Relaxed structures: Sc3AlC

In Sc3AlC, a fraction x of the Al atoms was replaced by Sn. Every composition used one cell of 10 atoms with 2 of these sites, and the atoms and the lattice relaxed.

Sc3AlC (Pm-3m), relaxed in r2SCAN (VASP):
{"group": "Pm-3m", "cell": {"a": 4.51}, "sites": [["Al", "1a", 0, 0, 0], ["C", "1b", 0.5, 0.5, 0.5], ["Sc", "3c", 0, 0.5, 0.5]]}

Sc3AlC (Pm-3m), relaxed in TM (VASP):
{"group": "Pm-3m", "cell": {"a": 4.491}, "sites": [["Al", "1a", 0, 0, 0], ["C", "1b", 0.5, 0.5, 0.5], ["Sc", "3c", 0, 0.5, 0.5]]}

Sc6AlSnC2 (Fm-3m), relaxed in PBEsol (VASP):
{"group": "Fm-3m", "cell": {"a": 8.951}, "sites": [["Al", "4b", 0, 0, 0.5], ["C", "8c", 0.25, 0.25, 0.25], ["Sc", "24d", 0, 0.25, 0.25], ["Sn", "4a", 0, 0, 0]]}

Sc6AlSnC2 (Fm-3m), relaxed in LDA (GPAW):
{"group": "Fm-3m", "cell": {"a": 8.852}, "sites": [["Al", "4b", 0, 0, 0.5], ["C", "8c", 0.25, 0.25, 0.25], ["Sc", "24d", 0, 0.25, 0.25], ["Sn", "4a", 0, 0, 0]]}

Sc6AlSnC2 (Fm-3m), relaxed in TM (VASP):
{"group": "Fm-3m", "cell": {"a": 8.994}, "sites": [["Al", "4b", 0, 0, 0.5], ["C", "8c", 0.25, 0.25, 0.25], ["Sc", "24d", 0, 0.25, 0.25], ["Sn", "4a", 0, 0, 0]]}

Sc3SnC (Pm-3m), relaxed in TM (VASP):
{"group": "Pm-3m", "cell": {"a": 4.508}, "sites": [["C", "1b", 0.5, 0.5, 0.5], ["Sc", "3c", 0, 0.5, 0.5], ["Sn", "1a", 0, 0, 0]]}
